Crystal record: YNbO4 (P-4m2)

The starting structure is that of HfO2 (P4_2/nmc), with Hf replaced by equal parts of Y and Nb in one ordered arrangement.

How was it computed?
Structure relaxed by LDA in the program VASP. Also run on that structure: G0W0@PBE (ABINIT). Relaxed separately: the machine-learned potential MACE-MPA-0.

Computing times, on virtual CPUs of a shared server
Method | k-points | One run
LDA (VASP) | 7×7×5 | not given
SCAN (GPAW) | 7×7×5 | 2.8 min on 2 CPUs
PBE0@PBE (GPAW) | 4×4×3 | 68 s on 2 CPUs
G0W0@PBE (ABINIT) | 3×3×2 | not given
MACE-MPA-0 | n/a | under 1 s on 1 CPU
One run is the wall time to compute the 6-atom cell from scratch, at fixed geometry with those k-points, plus any analysis of its bands, orbitals and charges, which differs between methods.

A machine-learned potential finds that this structure, once disturbed, distorts and gains at least 175 meV per atom. The G0W0@PBE k-mesh misses a band edge, which was reached by a step of 0.22 eV along the LDA bands. In LDA, the valence edge lies off the points of symmetry and was only roughly located, which at times puts the hole mass 10% or more off.

Where are the atoms?
The crystal is tetragonal (P-4m2). Its primitive cell in fractional coordinates:
a, b, c = 3.531, 3.531, 5.279 Å; α, β, γ = 90°, 90°, 90°
O 0 0.5 0.6819
O 0.5 0 0.7652
O 0.5 0 0.3181
O 0 0.5 0.2348
Y 0 0 0
Nb 0.5 0.5 0.5

What does the calculation predict?
Property | Method and value
Band gap (eV) | LDA gives 1.61, G0W0@PBE gives 2.78
Formation energy (eV/atom) | LDA gives −3.417, MACE-MPA-0 gives −3.036
Volume per atom (Å³) | LDA gives 10.97, MACE-MPA-0 gives 11.79
Harmonic-mean hole mass (m_e) | LDA gives 1.31

In LDA the gap is indirect; the valence edge is mainly O p; the conduction edge is mainly Nb d. The hybrid PBE0@PBE in the program GPAW disagrees on the band gap, giving 4.47 eV. PBE in the program Quantum ESPRESSO disagrees on the harmonic-mean hole mass, giving 1.68 m_e.

What has been measured?
A sample of this composition has been made, with a cell that fits C2/c (quoted by Mindat.org (n.d.)).

What is known of its stability?
At 0 K, LDA finds it unstable, with imaginary vibration at the zone centre (down to 183i cm⁻¹).